Computed properties of Cd2N2Se3S3 (P1)

Cd2N2Se3S3 was derived from CdPSe3 (R-3) by replacing P by N, then replacing 50% of the Se by S in an ordered pattern.

r2SCAN+D3(BJ): meta-GGA DFT (our DFT code), gave the structure
HSE06+D3(BJ): hybrid DFT (our DFT code), relaxed for itself
rVV10: plane-wave DFT (our DFT code), relaxed for itself

Computing times, on virtual CPUs of a shared AMD EPYC server
Method | k-points | One run
r2SCAN+D3(BJ) (our DFT code) | 6×6×6 | 3.6 min on 1 CPU
rVV10 (our DFT code) | 6×6×6 | 2.3 min on 1 CPU
r2SCAN (our DFT code) | 6×6×6 | 5.3 min on 2 CPUs
TASK (VASP) | 6×6×6 | not given
HISS (our DFT code) | 6×6×6 | 2.3 min on 8 CPUs
HSE06+D3(BJ) (our DFT code) | 6×6×6 | 97 s on 8 CPUs
One run is the wall time to compute the 10-atom cell from scratch, at fixed geometry with those k-points, plus any analysis of its bands, orbitals and charges, which differs between methods.

The formation energy's elemental references include the S8 molecule. HSE06+D3(BJ) (our DFT code): In tests on layered crystals, this functional made a layer's own lattice about 1% too small, and put the layers about 3% too close. HSE06+D3(BJ) tends to make a metal's bands too wide and its moments too large, so a GGA is often nearer to measurement. The density of states is a broadened average over interpolated bands, and can be 20% or more from the value at the Fermi level itself.

Method | Formation energy (eV/atom) | Volume per atom (Å³) | Bulk modulus (GPa) | Density of states within 0.4 eV of E_F (states/eV per atom)
r2SCAN+D3(BJ) | 0.128 | 19.60 | n/a | 0.18
HSE06+D3(BJ) | 0.158 | 18.73 | n/a | 0.13
rVV10 | 0.147 | 20.53 | 40 | 0.20

It has no band gap in r2SCAN+D3(BJ), and the states at the Fermi level are mainly S p, N p and Se p. It has none in HISS or HSE06+D3(BJ) either.

At 0 K, r2SCAN+D3(BJ) finds no imaginary vibration at the zone centre. In r2SCAN+D3(BJ) it is unstable against its elements.

data_Cd2N2Se3S3
_symmetry_space_group_name_H-M 'P1'
_symmetry_Int_Tables_number 1
_cell_length_a 5.926
_cell_length_b 5.934
_cell_length_c 7.266
_cell_angle_alpha 65.93
_cell_angle_beta 66.04
_cell_angle_gamma 60.41
loop_
_atom_site_label
_atom_site_fract_x
_atom_site_fract_y
_atom_site_fract_z
N1 0.4164 0.4304 0.7412
N2 0.5929 0.5681 0.2652
S1 0.658 0.2717 0.2357
S2 0.3468 0.7296 0.7622
Se1 0.265 0.8556 0.2248
Se2 0.7416 0.1427 0.7771
S3 0.8463 0.6427 0.2423
Se3 0.1363 0.3458 0.7661
Cd1 0.2032 0.1979 0.413
Cd2 0.7934 0.8156 0.5725